Relaxed structures: Mg6AlSn

In Mg6AlSn, every Al atom was replaced by Si, Zn or Ga. Each began in the structure of Mg6AlSn, and the atoms and the lattice relaxed within its symmetry.

Mg6AlSn (Amm2), relaxed in r2SCAN (our DFT code) (doubtful: the k-mesh, or the interpolation on it, may be too coarse):
{"group": "Amm2", "cell": {"a": 5.08, "b": 6.393, "c": 10.675}, "sites": [["Al", "2b", 0.5, 0, 0.8343], ["Mg", "2a", 0, 0, 0.0005], ["Mg", "2a", 0, 0, 0.5031], ["Mg", "4d", 0, 0.2422, 0.7536], ["Mg", "4e", 0.5, 0.2498, 0.0831], ["Sn", "2b", 0.5, 0, 0.3328]]}

Mg6AlSn (Amm2), relaxed in PBEsol (our DFT code):
{"group": "Amm2", "cell": {"a": 5.08, "b": 6.384, "c": 10.663}, "sites": [["Al", "2b", 0.5, 0, 0.8345], ["Mg", "2a", 0, 0, 0.0005], ["Mg", "2a", 0, 0, 0.5029], ["Mg", "4d", 0, 0.2425, 0.7535], ["Mg", "4e", 0.5, 0.2497, 0.0832], ["Sn", "2b", 0.5, 0, 0.333]]}

Mg6AlSn (Amm2), relaxed in BLYP (VASP):
{"group": "Amm2", "cell": {"a": 5.172, "b": 6.574, "c": 10.816}, "sites": [["Al", "2b", 0.5, 0, 0.8362], ["Mg", "2a", 0, 0, 0.0011], ["Mg", "2a", 0, 0, 0.5032], ["Mg", "4d", 0, 0.2392, 0.7519], ["Mg", "4e", 0.5, 0.2489, 0.0832], ["Sn", "2b", 0.5, 0, 0.3337]]}

Mg6AlSn (Amm2), relaxed in r2SCAN+SOC (our DFT code) (doubtful: the k-mesh, or the interpolation on it, may be too coarse):
{"group": "Amm2", "cell": {"a": 5.078, "b": 6.393, "c": 10.675}, "sites": [["Al", "2b", 0.5, 0, 0.8342], ["Mg", "2a", 0, 0, 0.0005], ["Mg", "2a", 0, 0, 0.5032], ["Mg", "4d", 0, 0.2421, 0.7536], ["Mg", "4e", 0.5, 0.2498, 0.0831], ["Sn", "2b", 0.5, 0, 0.3328]]}

Mg6AlSn (Amm2), relaxed in TM (VASP):
{"group": "Amm2", "cell": {"a": 5.042, "b": 6.319, "c": 10.6}, "sites": [["Al", "2b", 0.5, 0, 0.8345], ["Mg", "2a", 0, 0, 0.0003], ["Mg", "2a", 0, 0, 0.5029], ["Mg", "4d", 0, 0.2426, 0.7535], ["Mg", "4e", 0.5, 0.2499, 0.0833], ["Sn", "2b", 0.5, 0, 0.3329]]}

Mg6AlSn (Amm2), relaxed in HSE06 (our DFT code) (doubtful: the k-mesh, or the interpolation on it, may be too coarse):
{"group": "Amm2", "cell": {"a": 5.187, "b": 6.331, "c": 10.697}, "sites": [["Al", "2b", 0.5, 0, 0.8357], ["Mg", "2a", 0, 0, 0.502], ["Mg", "2a", 0, 0, 0.9999], ["Mg", "4d", 0, 0.2438, 0.7525], ["Mg", "4e", 0.5, 0.2494, 0.0839], ["Sn", "2b", 0.5, 0, 0.3339]]}

Mg6AlSn (Amm2), relaxed in HISS (our DFT code) (doubtful: the k-mesh, or the interpolation on it, may be too coarse):
{"group": "Amm2", "cell": {"a": 5.179, "b": 6.327, "c": 10.698}, "sites": [["Al", "2b", 0.5, 0, 0.8355], ["Mg", "2a", 0, 0, 0.5019], ["Mg", "2a", 0, 0, 0.9999], ["Mg", "4d", 0, 0.2438, 0.7527], ["Mg", "4e", 0.5, 0.2495, 0.0839], ["Sn", "2b", 0.5, 0, 0.3338]]}

Mg6AlSn (Amm2), relaxed in LDA (CP2K):
{"group": "Amm2", "cell": {"a": 5.099, "b": 6.359, "c": 10.594}, "sites": [["Al", "2b", 0.5, 0, 0.835], ["Mg", "2a", 0, 0, 0.0005], ["Mg", "2a", 0, 0, 0.5001], ["Mg", "4d", 0, 0.2412, 0.7533], ["Mg", "4e", 0.5, 0.2484, 0.084], ["Sn", "2b", 0.5, 0, 0.334]]}

Mg6SiSn (Amm2), relaxed in r2SCAN (our DFT code) (doubtful: the k-mesh, or the interpolation on it, may be too coarse):
{"group": "Amm2", "cell": {"a": 5.043, "b": 6.264, "c": 10.748}, "sites": [["Mg", "2a", 0, 0, 0.5017], ["Mg", "2a", 0, 0, 0.9975], ["Mg", "4d", 0, 0.2415, 0.7525], ["Mg", "4e", 0.5, 0.2499, 0.0842], ["Si", "2b", 0.5, 0, 0.8366], ["Sn", "2b", 0.5, 0, 0.3348]]}

Mg6SiSn (Amm2), relaxed in PBEsol (our DFT code):
{"group": "Amm2", "cell": {"a": 5.038, "b": 6.242, "c": 10.73}, "sites": [["Mg", "2a", 0, 0, 0.5017], ["Mg", "2a", 0, 0, 0.9971], ["Mg", "4d", 0, 0.2414, 0.7524], ["Mg", "4e", 0.5, 0.2498, 0.0842], ["Si", "2b", 0.5, 0, 0.8372], ["Sn", "2b", 0.5, 0, 0.3349]]}

Mg6SiSn (Amm2), relaxed in r2SCAN+SOC (our DFT code) (doubtful: the k-mesh, or the interpolation on it, may be too coarse):
{"group": "Amm2", "cell": {"a": 5.043, "b": 6.265, "c": 10.744}, "sites": [["Mg", "2a", 0, 0, 0.5018], ["Mg", "2a", 0, 0, 0.9975], ["Mg", "4d", 0, 0.2414, 0.7526], ["Mg", "4e", 0.5, 0.25, 0.5842], ["Si", "2b", 0.5, 0, 0.8365], ["Sn", "2b", 0.5, 0, 0.3348]]}

Mg6SiSn (Amm2), relaxed in HSE06 (our DFT code) (doubtful: the k-mesh, or the interpolation on it, may be too coarse):
{"group": "Amm2", "cell": {"a": 5.02, "b": 6.513, "c": 10.483}, "sites": [["Mg", "2a", 0, 0, 0.0012], ["Mg", "2a", 0, 0, 0.5019], ["Mg", "4d", 0, 0.238, 0.7556], ["Mg", "4e", 0.5, 0.2496, 0.581], ["Si", "2b", 0.5, 0, 0.8364], ["Sn", "2b", 0.5, 0, 0.3316]]}

Mg6SiSn (Amm2), relaxed in HISS (our DFT code) (doubtful: the k-mesh, or the interpolation on it, may be too coarse):
{"group": "Amm2", "cell": {"a": 5.016, "b": 6.506, "c": 10.48}, "sites": [["Mg", "2a", 0, 0, 0.001], ["Mg", "2a", 0, 0, 0.5018], ["Mg", "4d", 0, 0.2383, 0.7556], ["Mg", "4e", 0.5, 0.2496, 0.581], ["Si", "2b", 0.5, 0, 0.8364], ["Sn", "2b", 0.5, 0, 0.3318]]}

Mg6ZnSn (Amm2), relaxed in r2SCAN (our DFT code) (doubtful: the k-mesh, or the interpolation on it, may be too coarse):
{"group": "Amm2", "cell": {"a": 4.886, "b": 6.62, "c": 10.577}, "sites": [["Mg", "2a", 0, 0, 0.0041], ["Mg", "2a", 0, 0, 0.5038], ["Mg", "4d", 0, 0.2333, 0.7576], ["Mg", "4e", 0.5, 0.2487, 0.5796], ["Sn", "2b", 0.5, 0, 0.3275], ["Zn", "2b", 0.5, 0, 0.8344]]}

Mg6ZnSn (Amm2), relaxed in PBEsol (our DFT code) (doubtful: it relaxed to a cell whose proportions differ from the given one's by over 8%):
{"group": "Amm2", "cell": {"a": 5.097, "b": 6.309, "c": 10.6}, "sites": [["Mg", "2a", 0, 0, 0.5025], ["Mg", "2a", 0, 0, 0], ["Mg", "4d", 0, 0.2418, 0.7539], ["Mg", "4e", 0.5, 0.2499, 0.0826], ["Sn", "2b", 0.5, 0, 0.3324], ["Zn", "2b", 0.5, 0, 0.8364]]}

Mg6ZnSn (Amm2), relaxed in BLYP (VASP):
{"group": "Amm2", "cell": {"a": 4.947, "b": 6.878, "c": 10.75}, "sites": [["Mg", "2a", 0, 0, 0.0046], ["Mg", "2a", 0, 0, 0.5033], ["Mg", "4d", 0, 0.2271, 0.7552], ["Mg", "4e", 0.5, 0.2499, 0.0788], ["Sn", "2b", 0.5, 0, 0.3276], ["Zn", "2b", 0.5, 0, 0.8406]]}

Mg6ZnSn (Amm2), relaxed in r2SCAN+SOC (our DFT code) (doubtful: the k-mesh, or the interpolation on it, may be too coarse):
{"group": "Amm2", "cell": {"a": 4.883, "b": 6.627, "c": 10.568}, "sites": [["Mg", "2a", 0, 0, 0.0042], ["Mg", "2a", 0, 0, 0.5038], ["Mg", "4d", 0, 0.2331, 0.7577], ["Mg", "4e", 0.5, 0.2486, 0.5795], ["Sn", "2b", 0.5, 0, 0.3273], ["Zn", "2b", 0.5, 0, 0.8343]]}

Mg6ZnSn (Amm2), relaxed in HSE06 (our DFT code) (doubtful: the k-mesh, or the interpolation on it, may be too coarse):
{"group": "Amm2", "cell": {"a": 4.935, "b": 6.667, "c": 10.596}, "sites": [["Mg", "2a", 0, 0, 0.0046], ["Mg", "2a", 0, 0, 0.5038], ["Mg", "4d", 0, 0.2339, 0.7565], ["Mg", "4e", 0.5, 0.2491, 0.5796], ["Sn", "2b", 0.5, 0, 0.3285], ["Zn", "2b", 0.5, 0, 0.8352]]}

Mg6ZnSn (Amm2), relaxed in HISS (our DFT code) (doubtful: the k-mesh, or the interpolation on it, may be too coarse):
{"group": "Amm2", "cell": {"a": 4.929, "b": 6.671, "c": 10.58}, "sites": [["Mg", "2a", 0, 0, 0.0046], ["Mg", "2a", 0, 0, 0.5037], ["Mg", "4d", 0, 0.2338, 0.7568], ["Mg", "4e", 0.5, 0.249, 0.5795], ["Sn", "2b", 0.5, 0, 0.3284], ["Zn", "2b", 0.5, 0, 0.8349]]}

Mg6GaSn (Amm2), relaxed in r2SCAN (our DFT code):
{"group": "Amm2", "cell": {"a": 5.038, "b": 6.462, "c": 10.628}, "sites": [["Ga", "2b", 0.5, 0, 0.8341], ["Mg", "2a", 0, 0, 0.0021], ["Mg", "2a", 0, 0, 0.503], ["Mg", "4d", 0, 0.2409, 0.7549], ["Mg", "4e", 0.5, 0.2494, 0.5821], ["Sn", "2b", 0.5, 0, 0.3311]]}

Mg6GaSn (Amm2), relaxed in PBEsol (our DFT code):
{"group": "Amm2", "cell": {"a": 5.048, "b": 6.439, "c": 10.611}, "sites": [["Ga", "2b", 0.5, 0, 0.8343], ["Mg", "2a", 0, 0, 0.0018], ["Mg", "2a", 0, 0, 0.5028], ["Mg", "4d", 0, 0.2415, 0.7546], ["Mg", "4e", 0.5, 0.2497, 0.5822], ["Sn", "2b", 0.5, 0, 0.3317]]}

Mg6GaSn (Amm2), relaxed in BLYP (VASP):
{"group": "Amm2", "cell": {"a": 5.149, "b": 6.634, "c": 10.822}, "sites": [["Ga", "2b", 0.5, 0, 0.8361], ["Mg", "2a", 0, 0, 0.0022], ["Mg", "2a", 0, 0, 0.5034], ["Mg", "4d", 0, 0.2395, 0.7524], ["Mg", "4e", 0.5, 0.2491, 0.0822], ["Sn", "2b", 0.5, 0, 0.3332]]}

Mg6GaSn (Amm2), relaxed in r2SCAN+SOC (our DFT code):
{"group": "Amm2", "cell": {"a": 5.036, "b": 6.461, "c": 10.628}, "sites": [["Ga", "2b", 0.5, 0, 0.834], ["Mg", "2a", 0, 0, 0.0021], ["Mg", "2a", 0, 0, 0.503], ["Mg", "4d", 0, 0.2409, 0.7549], ["Mg", "4e", 0.5, 0.2494, 0.5821], ["Sn", "2b", 0.5, 0, 0.3311]]}

Mg6GaSn (Amm2), relaxed in HSE06 (our DFT code):
{"group": "Amm2", "cell": {"a": 5.063, "b": 6.492, "c": 10.694}, "sites": [["Ga", "2b", 0.5, 0, 0.8362], ["Mg", "2a", 0, 0, 0.0022], ["Mg", "2a", 0, 0, 0.5028], ["Mg", "4d", 0, 0.2408, 0.7531], ["Mg", "4e", 0.5, 0.2497, 0.5824], ["Sn", "2b", 0.5, 0, 0.332]]}

Mg6GaSn (Amm2), relaxed in HISS (our DFT code):
{"group": "Amm2", "cell": {"a": 5.041, "b": 6.493, "c": 10.704}, "sites": [["Ga", "2b", 0.5, 0, 0.836], ["Mg", "2a", 0, 0, 0.0021], ["Mg", "2a", 0, 0, 0.5029], ["Mg", "4d", 0, 0.2406, 0.7532], ["Mg", "4e", 0.5, 0.2497, 0.5824], ["Sn", "2b", 0.5, 0, 0.332]]}

Mg6GaSn (Amm2), relaxed in LDA (CP2K):
{"group": "Amm2", "cell": {"a": 5.075, "b": 6.416, "c": 10.546}, "sites": [["Ga", "2b", 0.5, 0, 0.8347], ["Mg", "2a", 0, 0, 0.0004], ["Mg", "2a", 0, 0, 0.5017], ["Mg", "4d", 0, 0.2422, 0.7544], ["Mg", "4e", 0.5, 0.2496, 0.0829], ["Sn", "2b", 0.5, 0, 0.3328]]}
